Relaxed structures: Y2PdGa

In Y2PdGa, one Pd atom in 8 was replaced by Cu, Zn or Au. All runs used one cell of 32 atoms, in which the atoms and the lattice relaxed.

Y2PdGa (P21/m), relaxed in r2SCAN:
{"group": "P2_1/m", "cell": {"a": 5.923, "b": 4.507, "c": 7.443, "beta": 111.94}, "sites": [["Ga", "2e", 0.3791, 0.25, 0.7017], ["Pd", "2e", 0.1613, 0.75, 0.7957], ["Y", "2e", 0.1801, 0.75, 0.4146], ["Y", "2e", 0.2831, 0.25, 0.0744]]}

Y2PdGa (P21/m), relaxed in PBEsol:
{"group": "P2_1/m", "cell": {"a": 5.868, "b": 4.484, "c": 7.285, "beta": 112.0}, "sites": [["Ga", "2e", 0.3782, 0.25, 0.7011], ["Pd", "2e", 0.1633, 0.75, 0.7973], ["Y", "2e", 0.1789, 0.75, 0.4127], ["Y", "2e", 0.2823, 0.25, 0.0782]]}

Y2PdGa (P21/m), relaxed in HSE06:
{"group": "P2_1/m", "cell": {"a": 5.962, "b": 4.608, "c": 7.267, "beta": 112.45}, "sites": [["Ga", "2e", 0.3786, 0.25, 0.7005], ["Pd", "2e", 0.1687, 0.75, 0.8005], ["Y", "2e", 0.1755, 0.75, 0.4133], ["Y", "2e", 0.2863, 0.25, 0.0817]]}

Cu substituting for Pd in Y2PdGa (P21/m), 1 in 8, relaxed in r2SCAN:
32
Lattice="-3.1676 -4.4773 -6.9131 3.1676 -4.4773 6.9131 -8.6898 0 6.9921" pbc="T T T"
Y -3.236 -5.597 -4.022
Ga -2.876 -3.319 -2.024
Pd -4.418 -5.597 -1.391
Y -7.409 -5.597 -0.453
Y -1.489 -5.597 -0.486
Y -1.431 -1.119 -0.493
Y -4.454 -3.365 0.546
Pd -1.512 -7.835 1.436
Pd -1.512 -3.358 1.436
Pd -7.442 -3.357 1.466
Ga -3.063 -1.119 2.047
Ga -9.005 -5.597 2.124
Ga -3.063 -5.597 2.12
Y -6.005 -5.597 2.913
Y -0.067 -5.597 2.871
Y -6.001 -1.119 2.896
Y -2.693 -7.848 4.079
Y -8.628 -3.361 4.113
Y -2.693 -3.345 4.079
Ga -5.625 -7.838 4.895
Ga -5.625 -3.355 4.895
Ga 0.292 -3.397 4.89
Cu -1.196 -5.597 5.522
Pd -7.168 -1.119 5.548
Pd -7.182 -5.597 5.555
Y -4.254 -5.597 6.447
Y -7.215 -7.832 7.482
Y -7.215 -3.361 7.482
Y -1.286 -3.351 7.459
Pd -4.275 -3.359 8.379
Ga -5.832 -5.597 9.036
Y -5.46 -3.355 11.026

Cu substituting for Pd in Y2PdGa (P21/m), 1 in 8, relaxed in PBEsol:
32
Lattice="-3.1686 -4.4646 -6.7515 3.1686 -4.4646 6.7515 -8.5881 0 6.7808" pbc="T T T"
Y -3.233 -5.581 -3.95
Ga -2.855 -3.316 -1.993
Pd -4.372 -5.581 -1.36
Y -7.331 -5.581 -0.508
Y -1.462 -5.581 -0.507
Y -1.407 -1.116 -0.517
Y -4.426 -3.354 0.543
Pd -1.507 -7.813 1.38
Pd -7.385 -3.347 1.38
Pd -1.507 -3.348 1.38
Ga -8.917 -5.581 2.037
Ga -3.027 -1.116 1.994
Ga -3.029 -5.581 2.061
Y -5.949 -5.581 2.797
Y -0.067 -5.581 2.794
Y -5.946 -1.116 2.782
Y -2.645 -7.822 3.982
Y -8.53 -3.353 3.988
Y -2.645 -3.339 3.982
Ga -5.56 -7.816 4.741
Ga -5.56 -3.346 4.741
Ga 0.313 -3.381 4.759
Pd -7.088 -5.581 5.401
Cu -1.16 -5.581 5.4
Pd -7.073 -1.116 5.395
Y -4.179 -5.581 6.234
Y -7.141 -7.809 7.297
Y -7.141 -3.353 7.297
Y -1.258 -3.343 7.294
Pd -4.216 -3.35 8.132
Ga -5.747 -5.581 8.794
Y -5.361 -3.343 10.74

Cu substituting for Pd in Y2PdGa (P21/m), 1 in 8, relaxed in HSE06:
32
Lattice="-3.2269 -4.6071 -6.6846 3.2269 -4.6071 6.6846 -8.7266 0 6.7032" pbc="T T T"
Y -3.321 -5.759 -3.911
Ga -2.89 -3.43 -1.971
Pd -4.41 -5.759 -1.322
Y -1.424 -1.152 -0.553
Y -7.468 -5.759 -0.539
Y -1.489 -5.759 -0.524
Y -4.488 -3.483 0.576
Pd -1.562 -8.063 1.331
Pd -7.534 -3.455 1.33
Pd -1.562 -3.455 1.331
Ga -3.087 -1.152 1.944
Ga -9.075 -5.759 2.012
Ga -3.082 -5.759 2.051
Y -6.072 -1.152 2.742
Y -6.076 -5.759 2.773
Y -0.096 -5.759 2.778
Y -2.661 -8.09 3.926
Y -8.642 -3.461 3.933
Y -2.661 -3.428 3.926
Ga -5.643 -8.069 4.679
Ga 0.337 -3.48 4.713
Ga -5.643 -3.448 4.679
Pd -7.178 -5.759 5.367
Cu -1.154 -5.759 5.413
Pd -7.159 -1.152 5.354
Y -4.27 -5.759 6.13
Y -7.243 -8.059 7.245
Y -7.243 -3.459 7.245
Y -1.261 -3.427 7.261
Pd -4.307 -3.456 8.015
Ga -5.846 -5.759 8.702
Y -5.415 -3.45 10.617

Zn substituting for Pd in Y2PdGa (P21/m), 1 in 8, relaxed in r2SCAN:
32
Lattice="-3.0988 -4.4443 -7.0113 3.0988 -4.4443 7.0113 -8.7247 0 7.196" pbc="T T T"
Y -3.179 -5.555 -4.081
Ga -2.873 -3.282 -2.036
Pd -4.411 -5.555 -1.408
Y -1.485 -5.555 -0.468
Y -1.377 -1.111 -0.492
Y -7.399 -5.555 -0.34
Y -4.46 -3.4 0.597
Pd -1.497 -7.778 1.464
Pd -1.497 -3.333 1.464
Pd -7.427 -3.337 1.608
Ga -3.072 -1.111 2
Ga -3.035 -5.555 2.192
Ga -8.998 -5.555 2.262
Y -0.054 -5.555 2.868
Y -5.979 -1.111 3.023
Y -5.991 -5.555 3.056
Y -2.76 -7.843 4.133
Y -2.76 -3.268 4.133
Y -8.656 -3.338 4.27
Ga 0.226 -3.385 4.976
Ga -5.649 -7.785 5.053
Ga -5.649 -3.326 5.053
Zn -1.292 -5.555 5.65
Pd -7.215 -5.555 5.711
Pd -7.194 -1.111 5.698
Y -4.318 -5.555 6.659
Y -1.361 -3.266 7.609
Y -7.24 -7.77 7.656
Y -7.24 -3.34 7.656
Pd -4.328 -3.33 8.619
Ga -5.87 -5.555 9.268
Y -5.558 -3.328 11.282

Zn substituting for Pd in Y2PdGa (P21/m), 1 in 8, relaxed in PBEsol:
32
Lattice="-3.1273 -4.451 -6.8033 3.1273 -4.451 6.8033 -8.6221 0 6.9017" pbc="T T T"
Y -3.202 -5.564 -3.983
Ga -2.852 -3.299 -1.985
Pd -4.37 -5.564 -1.372
Y -1.454 -5.564 -0.483
Y -1.341 -1.113 -0.534
Y -7.343 -5.564 -0.423
Y -4.443 -3.416 0.59
Pd -1.494 -7.788 1.39
Pd -1.494 -3.34 1.39
Pd -7.39 -3.341 1.476
Ga -3.037 -1.113 1.899
Ga -8.929 -5.564 2.129
Ga -3.006 -5.564 2.126
Y -0.054 -5.564 2.788
Y -5.935 -1.113 2.845
Y -5.948 -5.564 2.895
Y -2.697 -7.857 4.002
Y -2.697 -3.27 4.002
Y -8.561 -3.351 4.08
Ga -5.585 -7.8 4.826
Ga 0.275 -3.378 4.819
Ga -5.585 -3.327 4.826
Pd -7.119 -5.564 5.493
Zn -1.235 -5.564 5.528
Pd -7.088 -1.113 5.47
Y -4.245 -5.564 6.355
Y -7.165 -7.782 7.393
Y -7.165 -3.346 7.393
Y -1.316 -3.261 7.394
Pd -4.263 -3.336 8.279
Ga -5.781 -5.564 8.936
Y -5.434 -3.326 10.883

Zn substituting for Pd in Y2PdGa (P21/m), 1 in 8, relaxed in HSE06:
32
Lattice="-3.2051 -4.5908 -6.7304 3.2051 -4.5908 6.7304 -8.76 0 6.7911" pbc="T T T"
Y -3.303 -5.738 -3.943
Ga -2.887 -3.411 -1.959
Pd -4.418 -5.738 -1.342
Y -1.358 -1.148 -0.564
Y -7.501 -5.738 -0.47
Y -1.48 -5.738 -0.497
Y -4.506 -3.549 0.618
Pd -1.55 -8.031 1.346
Pd -1.55 -3.446 1.346
Pd -7.549 -3.446 1.399
Ga -3.1 -1.148 1.847
Ga -9.105 -5.738 2.085
Ga -3.066 -5.738 2.117
Y -6.087 -5.738 2.843
Y -0.079 -5.738 2.765
Y -6.075 -1.148 2.764
Y -2.703 -8.118 3.948
Y -2.703 -3.359 3.948
Y -8.676 -3.452 3.996
Ga -5.668 -8.049 4.725
Ga -5.668 -3.428 4.725
Ga 0.318 -3.476 4.772
Pd -7.212 -5.738 5.43
Pd -7.172 -1.148 5.389
Zn -1.213 -5.738 5.552
Y -4.327 -5.738 6.21
Y -7.264 -8.032 7.305
Y -7.264 -3.445 7.305
Y -1.301 -3.337 7.348
Pd -4.343 -3.441 8.129
Ga -5.879 -5.738 8.799
Y -5.471 -3.434 10.726

Au substituting for Pd in Y2PdGa (P21/m), 1 in 8, relaxed in r2SCAN:
32
Lattice="-3.158 -4.4901 -6.9322 3.158 -4.4901 6.9322 -8.7008 0 7.029" pbc="T T T"
Y -3.235 -5.613 -4.057
Ga -2.844 -3.377 -2.049
Pd -4.417 -5.613 -1.4
Y -1.467 -5.613 -0.487
Y -1.434 -1.123 -0.506
Y -7.417 -5.613 -0.426
Y -4.468 -3.407 0.555
Pd -1.513 -7.858 1.432
Pd -1.513 -3.367 1.432
Pd -7.45 -3.371 1.508
Ga -3.072 -1.123 2.037
Ga -3.064 -5.613 2.099
Ga -9.005 -5.613 2.161
Y -0.06 -5.613 2.863
Y -5.992 -1.123 2.931
Y -6.004 -5.613 2.951
Y -2.709 -7.891 4.074
Y -8.623 -3.37 4.147
Y -2.709 -3.334 4.074
Ga -5.626 -7.861 4.932
Ga -5.626 -3.364 4.932
Ga 0.314 -3.358 4.883
Pd -7.178 -5.613 5.592
Au -1.318 -5.613 5.566
Pd -7.175 -1.123 5.581
Y -4.269 -5.613 6.501
Y -7.216 -7.86 7.519
Y -7.216 -3.366 7.519
Y -1.31 -3.328 7.488
Pd -4.292 -3.365 8.44
Ga -5.839 -5.613 9.093
Y -5.465 -3.365 11.08

Au substituting for Pd in Y2PdGa (P21/m), 1 in 8, relaxed in PBEsol:
32
Lattice="-3.1605 -4.4777 -6.7682 3.1605 -4.4777 6.7682 -8.6053 0 6.8161" pbc="T T T"
Y -3.235 -5.597 -3.981
Ga -2.829 -3.37 -2.012
Pd -4.375 -5.597 -1.368
Y -7.347 -5.597 -0.477
Y -1.444 -5.597 -0.503
Y -1.402 -1.119 -0.533
Y -4.444 -3.404 0.558
Pd -1.507 -7.836 1.377
Pd -7.397 -3.362 1.422
Pd -1.507 -3.358 1.377
Ga -3.037 -1.119 1.97
Ga -8.926 -5.597 2.073
Ga -3.029 -5.597 2.053
Y -5.955 -5.597 2.837
Y -0.057 -5.597 2.782
Y -5.941 -1.119 2.809
Y -2.664 -7.872 3.977
Y -8.534 -3.364 4.021
Y -2.664 -3.322 3.977
Ga -5.567 -7.841 4.771
Ga -5.567 -3.354 4.771
Ga 0.332 -3.346 4.756
Pd -7.094 -5.597 5.436
Au -1.263 -5.597 5.447
Pd -7.083 -1.119 5.421
Y -4.204 -5.597 6.283
Y -7.146 -7.837 7.329
Y -7.146 -3.358 7.329
Y -1.283 -3.313 7.326
Pd -4.237 -3.355 8.19
Ga -5.758 -5.597 8.849
Y -5.373 -3.353 10.789

Au substituting for Pd in Y2PdGa (P21/m), 1 in 8, relaxed in HSE06:
32
Lattice="-3.2118 -4.6126 -6.7106 3.2118 -4.6126 6.7106 -8.7373 0 6.7535" pbc="T T T"
Y -3.315 -5.766 -3.936
Ga -2.866 -3.468 -1.986
Pd -4.406 -5.766 -1.328
Y -1.424 -1.153 -0.555
Y -7.468 -5.766 -0.505
Y -1.471 -5.766 -0.529
Y -4.506 -3.506 0.585
Pd -1.563 -8.07 1.339
Pd -1.563 -3.461 1.339
Pd -7.539 -3.464 1.38
Ga -3.091 -1.153 1.95
Ga -3.088 -5.766 2.024
Ga -9.075 -5.766 2.056
Y -6.075 -5.766 2.816
Y -0.085 -5.766 2.763
Y -6.061 -1.153 2.784
Y -2.676 -8.105 3.937
Y -2.676 -3.427 3.937
Y -8.639 -3.461 3.973
Ga -5.644 -8.077 4.725
Ga -5.644 -3.455 4.725
Ga 0.346 -3.451 4.724
Pd -7.178 -5.766 5.413
Au -1.253 -5.766 5.437
Pd -7.164 -1.153 5.391
Y -4.274 -5.766 6.19
Y -7.248 -8.077 7.29
Y -7.248 -3.455 7.29
Y -1.294 -3.413 7.296
Pd -4.328 -3.455 8.09
Ga -5.855 -5.766 8.76
Y -5.428 -3.458 10.684
